Relaxed structures: Eu2STe

In Eu2STe, every Eu atom was replaced by Ge, Cd, Sn or Hg. Each began in the structure of Eu2STe, and the atoms and the lattice relaxed within its symmetry.

Cd2STe (P4/mmm), unstable to distortion according to a learned potential, relaxed in PBE (VASP):
{"group": "P4/mmm", "cell": {"a": 4.138, "c": 5.852}, "sites": [["Cd", "1b", 0, 0, 0.5], ["Cd", "1c", 0.5, 0.5, 0], ["S", "1a", 0, 0, 0], ["Te", "1d", 0.5, 0.5, 0.5]]}
